La2PdO2 (I4/mmm)

The starting structure is a calculated one from the Alexandria database (agm002938308).

How was it computed?
The geometry is from r2SCAN (our DFT code, 500 eV cutoff) under symmetry constraints. Single-point runs followed with the hybrid HSE06 (our DFT code). Values from PBEsol (our DFT code) and the machine-learned potential MACE-MPA-0 follow a separate relaxation.

Computing times, on virtual CPUs of a shared AMD EPYC server
Method | k-points | One run
r2SCAN (our DFT code) | 7×7×7 | 42 s on 1 CPU
r2SCAN (VASP) | 7×7×7 | not given
PBEsol (our DFT code) | 7×7×7 | 27 s on 1 CPU
r2SCAN+D3(BJ)-ATM (our DFT code) | 7×7×7 | 22 s on 1 CPU
HSE06 (our DFT code) | 4×4×4 | 43 s on 1 CPU
HISS (our DFT code) | 4×4×4 | 51 s on 1 CPU
HSE06 (VASP) | 4×4×4 | not given
MACE-MPA-0 | n/a | under 1 s on 1 CPU
One run is the wall time to compute the 5-atom cell from scratch, at fixed geometry with those k-points, plus any analysis of its bands, orbitals and charges, which differs between methods.

What does the calculation predict?
Band gap (eV): r2SCAN gives 0.51, HSE06 gives 0.38, PBEsol gives 0.50
Formation energy (eV/atom): r2SCAN gives −2.662, PBEsol gives −2.463, MACE-MPA-0 gives −2.611
Volume per atom (Å³): r2SCAN gives 20.67, PBEsol gives 19.88, MACE-MPA-0 gives 20.65
Bulk modulus (GPa): PBEsol gives 66, MACE-MPA-0 gives 74
Harmonic-mean electron mass (m_e): r2SCAN gives 0.570
Harmonic-mean hole mass (m_e): r2SCAN gives 0.19, PBEsol gives 0.21
Shear modulus (GPa): PBEsol gives 23, MACE-MPA-0 gives 34
Highest TO phonon at Γ (cm⁻¹): PBEsol gives 453, MACE-MPA-0 gives 402

In r2SCAN the gap is indirect.

What is known of its stability?
At 0 K, PBEsol finds no imaginary vibration at the zone centre, though MACE-MPA-0 finds it unstable, with imaginary vibration in a supercell of 20 atoms (down to 27i cm⁻¹).

Where are the atoms?
data_La2PdO2
_symmetry_space_group_name_H-M 'I4/mmm'
_symmetry_Int_Tables_number 139
_cell_length_a 3.999
_cell_length_b 3.999
_cell_length_c 12.92
_cell_angle_alpha 90
_cell_angle_beta 90
_cell_angle_gamma 90
loop_
_atom_site_label
_atom_site_fract_x
_atom_site_fract_y
_atom_site_fract_z
O1 0 0.5 0.25
Pd1 0 0 0
La1 0 0 0.347